Computed properties of Zr6ZnBiSb (P-6)

This crystal was built from Zr6ZnSb2 (P-62m) by replacing 50% of the Sb by Bi in an ordered pattern.

Method
We optimised the atoms and lattice with plane-wave r2SCAN in VASP, keeping the symmetry. We then ran OFR2 (VASP) on the result. For comparison we relaxed it with PBEsol (VASP) and the machine-learned potential PET-OMAD-S.

Computing times, on virtual CPUs of a shared AMD EPYC server
Method | k-points | One run
r2SCAN (VASP) | 5×5×8 | not given
r2SCAN (GPAW) | 5×5×8 | 9 min on 6 CPUs
PBEsol (VASP) | 5×5×8 | not given
OFR2 (VASP) | 5×5×8 | not given
rSCAN (VASP) | 5×5×8 | not given
PET-OMAD-S | n/a | under 1 s on 1 CPU
One run is the wall time to compute the 9-atom cell from scratch, at fixed geometry with those k-points, plus any analysis of its bands, orbitals and charges, which differs between methods.

OFR2 is an orbital-free form of r2SCAN, made for metals, which takes the density's Laplacian in place of the kinetic energy density. The density of states is a broadened average over interpolated bands, and can be 20% or more from the value at the Fermi level itself.

Structure
The crystal is hexagonal (P-6). Its primitive cell in POSCAR format:
Zr6ZnBiSb
1.0
7.7437 0 0
-3.8719 6.7063 0
0 0 3.8744
Zn Zr Bi Sb
1 6 1 1
Direct
0 0 0
0.0067 0.6026 0
0.5959 0.9933 0
0.3974 0.4041 0
0.0022 0.2425 0.5
0.2403 0.9978 0.5
0.7575 0.7597 0.5
0.6667 0.3333 0.5
0.3333 0.6667 0.5

Properties
Formation energy (eV/atom): r2SCAN gives −0.520, PBEsol gives −0.482, PET-OMAD-S gives −0.469
Volume per atom (Å³): r2SCAN gives 22.36, PBEsol gives 21.68, PET-OMAD-S gives 21.66
Bulk modulus (GPa): PET-OMAD-S gives 100
Density of states within 0.4 eV of E_F (states/eV per atom): r2SCAN gives 0.63, PBEsol gives 0.74, OFR2 gives 0.71

It has no band gap in r2SCAN, and the states at the Fermi level are mainly Zr d.

Stability
At 0 K, PET-OMAD-S finds no imaginary vibration in a supercell of 18 atoms.